Relaxed structures from a DFT study of interstitial Ru in Sb2Te3 (R-3m)

They can include metastable forms and reference structures, such as a clean host or a free molecule. Learned potentials proposed many of the starting structures, and made any amorphous part.

A periodic cell (RuSb20Te30, charge +2), relaxed in r2SCAN+rVV10:
51
Lattice="10.7161 -3.7122 0 -4.2864 2.4748 -10.3073 0 14.8487 0" pbc="T T T"
Te 0.019 2.429 -10.288
Te 4.319 2.492 -10.294
Te 2.188 6.191 -10.302
Te 0.018 9.896 -10.21
Te 2.16 13.586 -10.225
Sb 6.394 8.671 -8.522
Sb 2.185 1.219 -8.353
Sb 6.444 1.146 -8.334
Sb 0.047 4.977 -8.321
Sb -2.155 8.669 -8.303
Sb 2.058 8.743 -8.349
Sb 4.202 12.359 -8.345
Sb -0.02 12.478 -8.328
Sb -2.088 16.045 -8.347
Sb 4.352 4.845 -8.204
Te -2.108 3.671 -6.654
Te 4.291 -0.021 -6.637
Te 6.423 3.6 -6.607
Te 2.171 3.757 -6.603
Te -0.006 7.474 -6.618
Te 6.414 10.918 -6.616
Te -2.187 11.199 -6.572
Te 2.084 11.169 -6.637
Te 0.011 14.914 -6.627
Te 4.467 7.553 -6.545
Ru 6.451 8.648 -5.032
Te 6.474 6.148 -3.822
Te 4.333 9.855 -3.764
Te 8.614 9.906 -3.791
Te 6.472 -1.196 -3.691
Te -0.001 2.4 -3.675
Te 4.285 2.484 -3.651
Te 8.606 2.452 -3.706
Te 2.188 6.106 -3.728
Te 0.065 9.84 -3.713
Te 2.184 13.598 -3.698
Sb 6.471 8.652 -2.217
Sb 4.323 12.461 -2.05
Sb 2.122 1.245 -1.953
Sb 6.447 1.322 -1.995
Sb 0.013 4.927 -2.048
Sb 8.637 4.967 -1.988
Sb 2.102 8.539 -2.008
Sb 0.059 12.325 -1.979
Sb 8.542 -2.404 -1.945
Sb 4.269 4.93 -1.921
Te 0.034 7.39 -0.124
Te 2.183 11.116 -0.091
Te 10.691 11.104 -0.051
Te 2.166 3.734 -0.026
Te 8.598 7.403 -0.03

A periodic cell (RuSb20Te30, charge +2, atomic moments summing to 1.3 μB), relaxed in r2SCAN+rVV10:
51
Lattice="10.7161 -3.7122 0 -4.2864 2.4748 -10.3073 0 14.8487 0" pbc="T T T"
Te 0 2.424 -10.282
Te 4.31 2.477 -10.302
Te 2.186 6.193 -10.291
Te 0.029 9.891 -10.232
Te 2.153 13.585 -10.222
Sb 6.376 8.66 -8.5
Sb 2.075 8.728 -8.375
Sb 4.196 12.386 -8.353
Sb 2.177 1.227 -8.349
Sb 6.457 1.169 -8.338
Sb 0.057 4.939 -8.323
Sb -2.132 8.636 -8.301
Sb -0.032 12.443 -8.314
Sb -2.097 16.05 -8.309
Sb 4.361 4.912 -8.208
Te 4.294 -0.01 -6.639
Te 6.442 3.638 -6.594
Te -2.12 3.679 -6.635
Te 2.168 3.763 -6.595
Te -0.006 7.465 -6.633
Te 6.401 10.915 -6.593
Te -2.224 11.19 -6.58
Te 2.071 11.192 -6.639
Te 0.017 14.89 -6.613
Te 4.412 7.524 -6.528
Ru 6.471 8.64 -5.021
Te 6.512 6.155 -3.827
Te 4.289 9.879 -3.827
Te 8.605 9.898 -3.804
Te 6.455 -1.2 -3.689
Te 0.021 2.412 -3.688
Te 8.608 2.433 -3.695
Te 4.298 2.481 -3.66
Te 2.187 6.133 -3.73
Te 0.073 9.844 -3.713
Te 2.187 13.58 -3.694
Sb 6.462 8.65 -2.229
Sb 4.318 12.426 -2.053
Sb 8.547 -2.409 -1.968
Sb 2.126 1.247 -1.957
Sb 6.439 1.298 -1.967
Sb 0.028 4.934 -2.039
Sb 4.283 4.939 -1.958
Sb 8.67 4.938 -1.981
Sb 2.15 8.576 -2.021
Sb 0.065 12.323 -1.987
Te 0.024 7.392 -0.114
Te 2.14 11.135 -0.073
Te 2.181 3.728 -0.026
Te 8.589 7.415 -0.042
Te -0.002 14.83 -0.027

A periodic cell (RuSb20Te30, charge +4), relaxed in r2SCAN+rVV10:
51
Lattice="10.7161 -3.7122 0 -4.2864 2.4748 -10.3073 0 14.8487 0" pbc="T T T"
Te 2.256 6.255 -10.255
Te 4.312 9.731 -10.294
Te 6.357 6.276 -10.25
Ru 4.316 7.426 -8.724
Sb 6.466 1.183 -8.359
Sb 2.174 1.205 -8.325
Sb 4.323 4.768 -8.262
Sb 0.058 4.971 -8.294
Sb -2.186 8.688 -8.271
Sb 1.977 8.728 -8.331
Sb 4.305 12.343 -8.331
Sb 0.001 12.397 -8.337
Sb -2.088 16.1 -8.335
Sb 6.584 8.769 -8.237
Te 4.313 -0.016 -6.656
Te -2.113 3.709 -6.642
Te 2.169 3.744 -6.581
Te 6.458 3.72 -6.567
Te -0.004 7.432 -6.561
Te 2.154 11.144 -6.635
Te 6.439 11.195 -6.598
Te 0.014 14.866 -6.634
Te -2.128 11.158 -6.539
Te 4.233 7.451 -6.186
Te 0.027 9.955 -3.872
Te 8.664 2.448 -3.846
Te 6.426 6.185 -3.828
Te 6.478 -1.225 -3.708
Te 4.329 2.456 -3.699
Te 2.184 6.135 -3.716
Te 4.31 9.892 -3.687
Te 8.572 9.891 -3.721
Te 2.154 13.649 -3.66
Te 0.035 2.518 -3.648
Sb 8.602 4.965 -2.313
Sb 6.492 1.216 -2.111
Sb 4.313 4.961 -2.059
Sb 0.018 12.399 -2.083
Sb 8.587 -2.469 -1.972
Sb 0.013 4.943 -1.991
Sb 2.156 8.732 -2.042
Sb 6.423 8.677 -2.027
Sb 2.168 1.294 -1.924
Sb 4.293 12.452 -1.926
Te 4.19 7.491 -0.079
Te 2.193 11.182 -0.075
Te 8.6 -0.075 -0.032
Te 4.359 0.056 -0.018
Te 2.178 3.765 -0.01
Te 6.439 11.137 -0.013
Te 0.027 14.828 -0.032

A periodic cell (RuSb20Te30), relaxed in r2SCAN+rVV10:
51
Lattice="10.7161 -3.7122 0 -4.2864 2.4748 -10.3073 0 14.8487 0" pbc="T T T"
Te -0.03 2.431 -10.278
Te 2.156 6.197 -10.303
Te 0.026 9.911 -10.255
Te 4.288 9.899 -10.306
Te 2.144 13.606 -10.231
Sb 6.455 1.188 -8.354
Sb 0.062 4.907 -8.382
Sb 4.187 12.383 -8.378
Sb 2.156 1.228 -8.333
Sb 4.349 4.917 -8.316
Sb -2.114 8.637 -8.312
Sb 2.098 8.728 -8.341
Sb -0.037 12.428 -8.338
Sb -2.121 16.071 -8.312
Sb 6.4 8.662 -8.176
Te 4.274 0.022 -6.643
Te -2.139 3.699 -6.648
Te 6.438 3.695 -6.632
Te 2.14 3.758 -6.646
Te -0.022 7.467 -6.646
Te 2.082 11.166 -6.638
Te -0.011 14.89 -6.601
Te 4.316 7.47 -6.505
Te 6.347 11.082 -6.515
Te -2.152 11.173 -6.517
Ru 6.434 8.653 -5.209
Te 6.51 6.3 -3.772
Te 4.348 9.835 -3.78
Te 8.504 9.824 -3.815
Te 6.421 -1.213 -3.685
Te 0.002 2.425 -3.678
Te 4.283 2.491 -3.673
Te 8.587 2.457 -3.666
Te 2.149 6.151 -3.707
Te 0.07 9.864 -3.667
Te 2.163 13.566 -3.666
Sb 8.509 -2.447 -2.028
Sb 6.404 1.282 -1.961
Sb -0.013 4.961 -1.97
Sb 4.256 4.966 -2.01
Sb 2.196 8.614 -1.975
Sb 6.481 8.653 -2.026
Sb 0.043 12.305 -1.968
Sb 4.251 12.381 -1.997
Sb 2.08 1.273 -1.942
Sb 8.677 4.934 -1.935
Te 0.001 7.439 -0.085
Te 2.12 11.123 -0.058
Te 8.573 -0.002 -0.008
Te 2.174 3.757 -0.036
Te 10.702 11.127 -0.011

A periodic cell (RuSb20Te30, atomic moments summing to 1.4 μB), relaxed in r2SCAN+rVV10:
51
Lattice="10.7161 -3.7122 0 -4.2864 2.4748 -10.3073 0 14.8487 0" pbc="T T T"
Te -0.01 2.448 -10.303
Te 2.161 6.204 -10.296
Te 0.009 9.9 -10.254
Te 4.288 9.898 -10.303
Te 2.141 13.627 -10.253
Sb 0.024 4.946 -8.357
Sb -2.167 8.621 -8.353
Sb -2.128 16.098 -8.384
Sb 2.143 1.235 -8.327
Sb 6.439 1.181 -8.345
Sb 4.321 4.87 -8.338
Sb 2.106 8.714 -8.327
Sb 4.272 12.36 -8.342
Sb 0.021 12.459 -8.338
Sb 6.42 8.66 -8.098
Te -2.145 3.703 -6.661
Te 4.285 0.003 -6.637
Te 2.148 3.746 -6.643
Te 6.425 3.693 -6.635
Te -0.04 7.435 -6.645
Te 2.101 11.167 -6.628
Te -0.017 14.899 -6.616
Te 4.272 7.418 -6.53
Te -2.124 11.149 -6.541
Te 6.391 11.177 -6.512
Ru 6.428 8.665 -5.308
Te 8.465 9.793 -3.789
Te 6.45 -1.181 -3.7
Te 0 2.432 -3.697
Te 4.293 2.49 -3.677
Te 8.573 2.483 -3.67
Te 2.147 6.138 -3.679
Te 6.455 6.329 -3.743
Te 4.378 9.83 -3.725
Te 0.063 9.861 -3.673
Te 2.171 13.576 -3.68
Sb 8.537 -2.412 -2.069
Sb 2.11 1.217 -1.996
Sb 6.42 1.287 -1.976
Sb 4.268 4.946 -1.963
Sb 8.589 4.97 -1.994
Sb 2.156 8.583 -1.966
Sb 0.042 12.301 -1.974
Sb 4.296 12.368 -1.971
Sb -0.012 4.979 -1.946
Sb 6.48 8.653 -1.888
Te 0.005 7.436 -0.06
Te 2.136 11.136 -0.075
Te 8.57 -0.009 -0.016
Te 2.152 3.728 -0.022
Te 10.706 11.124 -0.015

A periodic cell (RuSb20Te30, charge -2), relaxed in r2SCAN+rVV10:
51
Lattice="10.7161 -3.7122 0 -4.2864 2.4748 -10.3073 0 14.8487 0" pbc="T T T"
Te -4.281 2.477 -10.292
Te 4.276 2.481 -10.272
Te -2.154 6.209 -10.285
Te 2.123 6.227 -10.274
Te 6.4 6.153 -10.298
Sb 6.397 8.583 -8.422
Sb 0.135 12.269 -8.438
Sb 2.15 1.191 -8.329
Sb 6.454 1.266 -8.263
Sb -0.038 4.954 -8.316
Sb 4.211 4.979 -8.27
Sb -2.163 8.746 -8.26
Sb -2.079 16.124 -8.301
Sb 2.172 8.664 -8.175
Sb 4.352 12.293 -8.234
Ru -2.078 13.502 -8.084
Te 4.281 -0.005 -6.613
Te 2.061 3.65 -6.626
Te 6.369 3.791 -6.61
Te -0.044 7.464 -6.617
Te 6.511 11.135 -6.554
Te -0.032 14.867 -6.573
Te -2.159 3.967 -6.482
Te 4.154 7.372 -6.473
Te -2.183 11.188 -6.515
Te 2.252 11.132 -6.433
Te 2.13 6.04 -3.756
Te 4.267 9.841 -3.759
Te 6.551 -1.165 -3.72
Te 4.32 2.445 -3.661
Te 8.593 2.499 -3.683
Te 6.424 6.172 -3.687
Te -0.019 9.905 -3.675
Te 8.501 9.918 -3.716
Te 2.182 13.617 -3.664
Te 0.043 2.45 -3.649
Sb 4.371 12.372 -2.057
Sb 8.562 -2.469 -1.965
Sb 0.01 4.942 -1.975
Sb 4.238 4.94 -1.986
Sb 8.546 4.952 -1.979
Sb 2.131 8.642 -2.016
Sb 6.421 8.664 -2.002
Sb -0.043 12.41 -1.976
Sb 2.135 1.232 -1.928
Sb 6.437 1.251 -1.922
Te 2.176 11.163 -0.363
Te 4.312 -0.038 -0.022
Te 4.257 7.41 -0.03
Te 8.555 7.466 -0.015
Te 6.455 11.146 -0.024

A periodic cell (RuSb20Te30, charge -1, atomic moments summing to 0.7 μB), relaxed in r2SCAN+rVV10:
51
Lattice="10.7161 -3.7122 0 -4.2864 2.4748 -10.3073 0 14.8487 0" pbc="T T T"
Te -0.029 2.442 -10.29
Te 2.149 6.198 -10.306
Te 0.029 9.908 -10.258
Te 2.142 13.618 -10.257
Sb 6.448 1.203 -8.356
Sb 0.046 4.922 -8.373
Sb 4.249 12.377 -8.36
Sb 2.146 1.227 -8.35
Sb 4.33 4.904 -8.323
Sb -2.13 8.646 -8.344
Sb 2.111 8.723 -8.329
Sb -0.018 12.43 -8.348
Sb -2.143 16.087 -8.339
Sb 6.413 8.657 -8.126
Te -2.151 3.7 -6.653
Te 4.286 0.004 -6.646
Te 2.136 3.74 -6.644
Te 6.437 3.703 -6.631
Te -0.038 7.453 -6.647
Te 2.095 11.163 -6.639
Te -0.008 14.892 -6.622
Te 4.304 7.451 -6.502
Te 6.355 11.125 -6.505
Te -2.141 11.169 -6.509
Ru 6.436 8.654 -5.242
Te 6.491 6.291 -3.78
Te 4.358 9.826 -3.781
Te 8.498 9.819 -3.819
Te 6.429 -1.212 -3.688
Te 0.003 2.438 -3.686
Te 4.297 2.488 -3.671
Te 8.576 2.474 -3.666
Te 2.145 6.148 -3.684
Te 0.059 9.866 -3.667
Te 2.175 13.58 -3.661
Sb 8.53 -2.439 -2.032
Sb 2.091 1.257 -1.957
Sb 6.414 1.267 -1.964
Sb 4.28 4.95 -1.989
Sb 8.612 4.944 -1.961
Sb 2.179 8.613 -1.964
Sb 6.476 8.658 -2.016
Sb 0.028 12.306 -1.977
Sb 4.264 12.365 -1.968
Sb -0.005 4.971 -1.943
Te 0.004 7.434 -0.056
Te 2.119 11.129 -0.06
Te 8.573 -0.004 -0.008
Te 2.17 3.745 -0.023
Te 8.572 7.425 -0.001
Te 10.71 11.125 -0.008

A periodic cell (RuSb20Te30, charge +1, atomic moments summing to 0.7 μB), relaxed in r2SCAN+rVV10:
51
Lattice="10.7161 -3.7122 0 -4.2864 2.4748 -10.3073 0 14.8487 0" pbc="T T T"
Te -0.02 2.441 -10.292
Te 2.167 6.207 -10.294
Te 4.289 9.904 -10.288
Te 0.005 9.905 -10.245
Te 2.142 13.627 -10.219
Sb 6.441 1.165 -8.352
Sb 0.047 4.918 -8.391
Sb 4.339 4.879 -8.369
Sb 4.215 12.37 -8.353
Sb 2.15 1.239 -8.304
Sb -2.142 8.595 -8.29
Sb 2.099 8.713 -8.333
Sb 0.007 12.46 -8.325
Sb -2.124 16.078 -8.35
Sb 6.421 8.658 -8.106
Te -2.134 3.704 -6.67
Te 2.148 3.767 -6.661
Te 4.269 0.03 -6.629
Te 6.42 3.678 -6.64
Te -0.024 7.441 -6.637
Te 2.087 11.174 -6.627
Te -0.028 14.907 -6.594
Te 4.285 7.424 -6.532
Te -2.129 11.154 -6.532
Te 6.371 11.153 -6.501
Ru 6.431 8.66 -5.297
Te 8.451 9.778 -3.779
Te 6.437 -1.169 -3.708
Te -0.012 2.421 -3.701
Te 4.277 2.499 -3.679
Te 8.584 2.472 -3.675
Te 2.147 6.138 -3.709
Te 6.48 6.383 -3.724
Te 4.375 9.831 -3.727
Te 0.077 9.856 -3.672
Te 2.159 13.564 -3.686
Sb 8.51 -2.423 -2.082
Sb 2.091 1.233 -1.978
Sb 6.412 1.294 -1.974
Sb 8.676 4.932 -1.962
Sb -0.016 4.959 -1.969
Sb 4.253 4.973 -2.016
Sb 2.189 8.587 -1.988
Sb 0.067 12.296 -1.966
Sb 4.277 12.371 -2.01
Sb 6.493 8.643 -1.832
Te 0.002 7.447 -0.093
Te 2.138 11.129 -0.087
Te 8.565 -0.009 -0.023
Te 2.157 3.75 -0.04
Te 10.692 11.127 -0.026

A periodic cell (RuSb20Te30, charge +3, atomic moments summing to 0.7 μB), relaxed in r2SCAN+rVV10:
51
Lattice="10.7161 -3.7122 0 -4.2864 2.4748 -10.3073 0 14.8487 0" pbc="T T T"
Te 2.258 6.241 -10.3
Te 6.378 6.294 -10.231
Ru 4.283 7.45 -8.74
Sb 6.46 1.185 -8.381
Sb 2.173 1.208 -8.339
Sb 4.307 4.798 -8.28
Sb 0.052 4.954 -8.31
Sb -2.194 8.692 -8.282
Sb 1.959 8.718 -8.294
Sb 4.316 12.347 -8.333
Sb -0.009 12.384 -8.333
Sb -2.107 16.087 -8.344
Sb 6.548 8.77 -8.195
Te 4.306 -0.019 -6.666
Te -2.113 3.712 -6.663
Te 2.169 3.733 -6.596
Te 6.445 3.735 -6.58
Te -0.024 7.414 -6.561
Te 2.162 11.139 -6.632
Te 6.427 11.257 -6.562
Te 0.015 14.864 -6.642
Te -2.116 11.13 -6.541
Te 4.244 7.508 -6.18
Te 8.665 2.455 -3.843
Te 6.454 6.165 -3.811
Te 0.058 9.924 -3.838
Te 6.463 -1.219 -3.713
Te 0.041 2.535 -3.656
Te 4.327 2.452 -3.697
Te 2.205 6.144 -3.719
Te 4.316 9.899 -3.675
Te 8.574 9.874 -3.729
Te 2.156 13.639 -3.665
Sb 8.6 4.954 -2.268
Sb 6.495 1.215 -2.09
Sb 4.323 4.957 -2.053
Sb 0.02 12.385 -2.075
Sb 8.569 -2.452 -1.991
Sb 0.023 4.969 -2.013
Sb 2.164 8.723 -2.026
Sb 6.435 8.669 -2.018
Sb 2.16 1.292 -1.935
Sb 4.275 12.432 -1.901
Te 4.233 7.474 -0.054
Te 2.194 11.172 -0.086
Te 8.606 -0.072 -0.048
Te 4.358 0.061 -0.022
Te 2.178 3.759 -0.012
Te 8.605 7.263 -0.004
Te 6.453 11.134 -0.028
Te 0.021 14.825 -0.03

A periodic cell (RuSb20Te30, charge +1, atomic moments summing to 0.7 μB), relaxed in r2SCAN+rVV10:
51
Lattice="10.7161 -3.7122 0 -4.2864 2.4748 -10.3073 0 14.8487 0" pbc="T T T"
Te -0.017 2.438 -10.289
Te 2.169 6.201 -10.293
Te 4.289 9.899 -10.301
Te 0.009 9.907 -10.244
Te 2.143 13.609 -10.231
Sb 0.045 4.931 -8.372
Sb 4.202 12.37 -8.36
Sb 2.151 1.232 -8.321
Sb 6.443 1.167 -8.342
Sb 4.342 4.883 -8.328
Sb -2.139 8.617 -8.298
Sb 2.095 8.724 -8.341
Sb -0.002 12.461 -8.334
Sb -2.118 16.076 -8.342
Sb 6.406 8.665 -8.168
Te -2.133 3.7 -6.656
Te 2.152 3.762 -6.651
Te 4.269 0.019 -6.637
Te 6.425 3.675 -6.633
Te -0.02 7.449 -6.636
Te 2.08 11.17 -6.632
Te -0.023 14.905 -6.6
Te 4.306 7.451 -6.527
Te 6.374 11.113 -6.518
Te -2.141 11.166 -6.541
Ru 6.434 8.655 -5.244
Te 6.482 6.319 -3.753
Te 8.483 9.806 -3.793
Te 6.437 -1.184 -3.693
Te -0.012 2.422 -3.682
Te 4.279 2.494 -3.67
Te 8.587 2.465 -3.671
Te 2.156 6.135 -3.707
Te 4.36 9.835 -3.741
Te 0.073 9.861 -3.671
Te 2.16 13.573 -3.678
Sb 8.514 -2.418 -2.043
Sb 2.095 1.243 -1.964
Sb 6.415 1.299 -1.974
Sb 8.666 4.947 -1.954
Sb -0.013 4.962 -1.978
Sb 4.254 4.963 -1.99
Sb 2.171 8.583 -1.982
Sb 6.483 8.643 -1.951
Sb 0.052 12.304 -1.967
Sb 4.276 12.386 -2.008
Te 0.004 7.448 -0.087
Te 2.133 11.128 -0.074
Te 8.571 -0.006 -0.012
Te 2.159 3.75 -0.033
Te 10.691 11.128 -0.022

A periodic cell (RuSb20Te30), relaxed in r2SCAN+rVV10:
51
Lattice="10.7161 -3.7122 0 -4.2864 2.4748 -10.3073 0 14.8487 0" pbc="T T T"
Te -0.027 2.444 -10.286
Te 0.025 9.914 -10.259
Te 4.298 9.905 -10.295
Te 2.152 13.63 -10.229
Sb 6.456 1.19 -8.363
Sb 0.07 4.907 -8.408
Sb 4.345 4.91 -8.372
Sb 4.207 12.379 -8.381
Sb 2.157 1.242 -8.316
Sb -2.118 8.624 -8.309
Sb 2.105 8.725 -8.326
Sb -0.016 12.435 -8.338
Sb -2.121 16.08 -8.319
Sb 6.429 8.659 -8.105
Te -2.136 3.715 -6.666
Te 2.139 3.768 -6.662
Te 4.275 0.035 -6.644
Te 6.438 3.711 -6.648
Te -0.023 7.465 -6.647
Te 2.101 11.168 -6.63
Te -0.011 14.898 -6.595
Te 4.304 7.437 -6.525
Te 6.351 11.136 -6.5
Te -2.118 11.16 -6.513
Ru 6.439 8.649 -5.295
Te 4.395 9.829 -3.753
Te 8.472 9.793 -3.808
Te 6.43 -1.193 -3.7
Te 0.007 2.429 -3.698
Te 4.286 2.498 -3.69
Te 8.59 2.47 -3.678
Te 2.141 6.168 -3.713
Te 6.507 6.38 -3.748
Te 0.08 9.864 -3.67
Te 2.163 13.569 -3.677
Sb 8.517 -2.453 -2.074
Sb 4.256 4.98 -2.051
Sb 2.087 1.267 -1.965
Sb 6.41 1.276 -1.965
Sb 8.689 4.922 -1.962
Sb -0.008 4.964 -1.967
Sb 2.217 8.631 -1.979
Sb 0.049 12.308 -1.971
Sb 4.253 12.376 -2
Sb 6.499 8.651 -1.875
Te 2.178 3.767 -0.051
Te 0.005 7.449 -0.095
Te 2.136 11.132 -0.068
Te 8.573 -0.001 -0.029
Te 6.443 3.732 -0.004
Te -0.009 14.844 -0.021

A periodic cell (RuSb20Te30, charge -1, atomic moments summing to 0.7 μB), relaxed in r2SCAN+rVV10:
51
Lattice="10.7161 -3.7122 0 -4.2864 2.4748 -10.3073 0 14.8487 0" pbc="T T T"
Te 6.44 6.18 -10.279
Te -2.146 13.621 -10.267
Te 6.399 13.573 -10.306
Sb 2.156 1.187 -8.381
Sb 6.463 1.199 -8.406
Sb 0.03 4.889 -8.374
Sb 6.418 8.709 -8.378
Sb -0.042 12.359 -8.38
Sb 4.292 12.368 -8.363
Sb 4.27 4.914 -8.345
Sb -2.186 8.703 -8.34
Sb -2.154 16.076 -8.339
Sb 2.129 8.64 -8.114
Te 4.272 -0.017 -6.679
Te -2.162 3.736 -6.668
Te 2.132 3.701 -6.652
Te 6.381 3.727 -6.664
Te -2.19 11.147 -6.656
Te -0.005 14.845 -6.662
Te 6.413 11.158 -6.626
Te -0.005 7.412 -6.538
Te 4.304 7.437 -6.533
Te 2.075 11.133 -6.527
Ru 2.141 8.629 -5.324
Te 2.174 6.327 -3.774
Te 0.098 9.804 -3.769
Te 4.174 9.779 -3.837
Te 6.433 -1.295 -3.712
Te 8.561 2.432 -3.707
Te 0.002 2.478 -3.701
Te 4.28 2.467 -3.687
Te 6.486 6.142 -3.683
Te 8.596 9.854 -3.688
Te 2.146 13.63 -3.715
Sb 4.245 12.388 -2.078
Sb 8.523 -2.472 -1.983
Sb 2.12 1.249 -1.985
Sb 6.416 1.25 -1.96
Sb -0.029 4.942 -2.025
Sb 4.315 4.933 -1.999
Sb 8.611 4.896 -1.978
Sb 6.448 8.587 -2.006
Sb -0.025 12.352 -1.995
Sb 2.192 8.638 -1.913
Te 6.424 3.708 -0.084
Te 8.553 7.409 -0.089
Te 4.276 -0.024 -0.038
Te 8.585 0.018 -0.048
Te 2.139 3.715 -0.023
Te 4.283 7.413 -0.012
Te 6.421 11.115 -0.024

A periodic cell (RuSb20Te30, charge -1, atomic moments summing to 0.8 μB), relaxed in r2SCAN+rVV10:
51
Lattice="10.7161 -3.7122 0 -4.2864 2.4748 -10.3073 0 14.8487 0" pbc="T T T"
Te -0.017 2.447 -10.297
Te 4.3 2.496 -10.271
Te -2.139 6.194 -10.282
Te 0 9.867 -10.288
Te 6.419 -1.153 -10.24
Te 2.121 6.171 -10.231
Te 6.444 6.312 -10.241
Te 4.301 9.843 -10.237
Sb 0.042 4.95 -8.39
Sb 2.061 8.676 -8.375
Sb 2.142 1.233 -8.33
Sb 6.466 1.19 -8.302
Sb 4.312 4.998 -8.268
Sb -2.163 8.676 -8.298
Sb -0.043 12.343 -8.315
Sb 4.275 12.375 -8.322
Sb -2.19 16.062 -8.299
Sb 6.365 8.668 -8.126
Te 2.11 11.176 -6.651
Te 4.246 -0.004 -6.614
Te -2.159 3.66 -6.632
Te 2.138 3.689 -6.635
Te 6.429 3.772 -6.585
Te -0.025 7.397 -6.638
Te -0.04 14.85 -6.635
Te 4.226 7.465 -6.505
Te -2.141 11.16 -6.537
Te 6.368 11.21 -6.532
Te 0.203 9.726 -4.147
Te 2.149 5.936 -3.819
Te 6.396 6.225 -3.78
Te 4.331 2.403 -3.667
Te 8.605 2.376 -3.714
Te 8.546 9.891 -3.718
Te 4.419 10.011 -3.748
Te 2.125 13.555 -3.676
Te 6.43 -1.216 -3.601
Te -0.006 2.482 -3.597
Sb 2.131 8.636 -2.338
Sb 8.443 4.918 -2.108
Sb 2.14 1.239 -1.953
Sb 4.273 4.935 -2.031
Sb 6.42 8.678 -2
Sb -0.069 12.461 -1.983
Sb 8.542 -2.452 -1.915
Sb 6.431 1.235 -1.902
Sb -0.011 4.981 -1.943
Sb 4.238 12.383 -1.94
Ru -0.09 9.872 -1.511
Te 2.046 11.071 -0.015
Te 6.414 11.104 -0.001

A periodic cell (RuSb20Te30, charge -2), relaxed in r2SCAN+rVV10:
51
Lattice="10.7161 -3.7122 0 -4.2864 2.4748 -10.3073 0 14.8487 0" pbc="T T T"
Te 0.026 9.93 -10.264
Te 2.132 13.677 -10.283
Sb 6.432 1.249 -8.388
Sb 2.116 1.285 -8.358
Sb 0.014 4.974 -8.372
Sb -2.167 8.677 -8.384
Sb 4.293 12.423 -8.376
Sb 0.002 12.467 -8.352
Sb -2.165 16.142 -8.374
Sb 4.315 4.923 -8.337
Sb 2.11 8.758 -8.32
Sb 6.424 8.687 -8.088
Te 4.293 0.024 -6.671
Te -2.184 3.726 -6.676
Te 2.134 3.757 -6.653
Te -0.056 7.461 -6.659
Te 6.435 3.736 -6.639
Te 2.107 11.2 -6.647
Te -0.017 14.928 -6.633
Te 4.283 7.466 -6.508
Te -2.125 11.182 -6.516
Te 6.366 11.17 -6.517
Ru 6.437 8.672 -5.309
Te 6.467 6.373 -3.804
Te 4.383 9.838 -3.77
Te 8.471 9.826 -3.834
Te 6.428 -1.179 -3.709
Te -0.008 2.478 -3.698
Te 4.316 2.528 -3.688
Te 8.55 2.518 -3.669
Te 2.135 6.176 -3.674
Te 0.038 9.881 -3.672
Te 2.169 13.617 -3.684
Sb 8.535 -2.41 -2.068
Sb 2.103 1.26 -2.001
Sb 6.412 1.282 -1.971
Sb 4.3 4.967 -1.994
Sb 8.531 4.97 -1.996
Sb 2.152 8.642 -1.96
Sb 0.011 12.319 -1.996
Sb 4.273 12.379 -1.97
Sb 0 5.004 -1.932
Sb 6.476 8.69 -1.938
Te -0.001 7.445 -0.054
Te 2.122 11.164 -0.08
Te -0.006 0.024 -0.029
Te 4.245 0.013 -0.003
Te 8.561 0.024 -0.023
Te 6.418 3.746 0
Te 2.168 3.758 -0.028
Te 8.565 7.451 -0.012

A periodic cell (RuSb20Te30, charge -2), relaxed in r2SCAN+rVV10:
51
Lattice="10.7161 -3.7122 0 -4.2864 2.4748 -10.3073 0 14.8487 0" pbc="T T T"
Te -0.032 2.454 -10.292
Te 2.139 6.192 -10.297
Te 0.037 9.905 -10.251
Te 2.138 13.628 -10.27
Sb 2.128 1.233 -8.366
Sb 6.443 1.219 -8.363
Sb -2.147 8.664 -8.376
Sb 0.002 12.436 -8.354
Sb 4.304 12.383 -8.357
Sb 4.32 4.901 -8.301
Sb 0.027 4.953 -8.35
Sb 2.122 8.738 -8.324
Sb -2.156 16.112 -8.349
Sb 6.405 8.658 -8.12
Te 4.304 -0.008 -6.662
Te -2.174 3.69 -6.653
Te 2.143 3.732 -6.639
Te 6.437 3.701 -6.627
Te -0.046 7.443 -6.65
Te 2.106 11.172 -6.646
Te -0.004 14.897 -6.627
Te 4.304 7.455 -6.479
Te 6.371 11.102 -6.495
Te -2.15 11.171 -6.508
Ru 6.432 8.652 -5.215
Te 6.479 6.281 -3.808
Te 4.344 9.834 -3.789
Te 8.513 9.83 -3.838
Te 6.429 -1.215 -3.689
Te 0.003 2.445 -3.679
Te 4.321 2.499 -3.666
Te 8.559 2.483 -3.651
Te 2.145 6.139 -3.677
Te 0.044 9.858 -3.661
Te 2.187 13.591 -3.663
Sb 6.474 8.662 -2.077
Sb 8.54 -2.433 -2.035
Sb 2.114 1.229 -1.97
Sb 6.421 1.254 -1.954
Sb 4.301 4.926 -1.972
Sb 8.548 4.942 -1.968
Sb 2.15 8.603 -1.954
Sb 0.018 12.294 -1.984
Sb 0.015 4.963 -1.932
Sb 4.283 12.357 -1.941
Te 2.113 11.132 -0.066
Te 8.573 -0.002 -0.005
Te 2.177 3.732 -0.017
Te 0.004 7.416 -0.044
Te 8.571 7.425 -0.005
Te 0.005 14.843 -0.014
